Relaxed structures: HgHfPd

In HgHfPd, every Hf atom was replaced by Mn, Zr or Ta. Each began in the structure of HgHfPd, and the atoms and the lattice relaxed within its symmetry.

HgHfPd (P4/nmm), relaxed in PBEsol:
{"group": "P4/nmm", "origin": 2, "cell": {"a": 3.375, "c": 9.849}, "sites": [["Hf", "2c", 0.25, 0.25, 0.404], ["Hg", "2c", 0.25, 0.25, 0.0934], ["Pd", "2c", 0.25, 0.25, 0.7393]]}

HgZrPd (P4/nmm), relaxed in r2SCAN:
{"group": "P4/nmm", "origin": 2, "cell": {"a": 3.445, "c": 10.008}, "sites": [["Hg", "2c", 0.25, 0.25, 0.0948], ["Pd", "2c", 0.25, 0.25, 0.7382], ["Zr", "2c", 0.25, 0.25, 0.4024]]}

HgTaPd (P4/nmm), relaxed in r2SCAN:
{"group": "P4/nmm", "origin": 2, "cell": {"a": 2.884, "c": 13.267}, "sites": [["Hg", "2c", 0.25, 0.25, 0.1097], ["Pd", "2c", 0.25, 0.25, 0.7281], ["Ta", "2c", 0.25, 0.25, 0.418]]}

HgTaPd (P4/nmm), relaxed in HSE06:
{"group": "P4/nmm", "origin": 2, "cell": {"a": 2.886, "c": 13.258}, "sites": [["Hg", "2c", 0.25, 0.25, 0.1112], ["Pd", "2c", 0.25, 0.25, 0.7284], ["Ta", "2c", 0.25, 0.25, 0.4185]]}

HgTaPd (P4/nmm), held on the lattice of HgHfPd, relaxed in PBEsol:
{"group": "P4/nmm", "origin": 2, "cell": {"a": 3.375, "c": 9.85}, "sites": [["Hg", "2c", 0.25, 0.25, 0.1038], ["Pd", "2c", 0.25, 0.25, 0.723], ["Ta", "2c", 0.25, 0.25, 0.4161]]}

HgTaPd (P4/nmm), held on the lattice of HgHfPd, relaxed in r2SCAN:
{"group": "P4/nmm", "origin": 2, "cell": {"a": 3.399, "c": 10.059}, "sites": [["Hg", "2c", 0.25, 0.25, 0.1076], ["Pd", "2c", 0.25, 0.25, 0.7189], ["Ta", "2c", 0.25, 0.25, 0.4176]]}
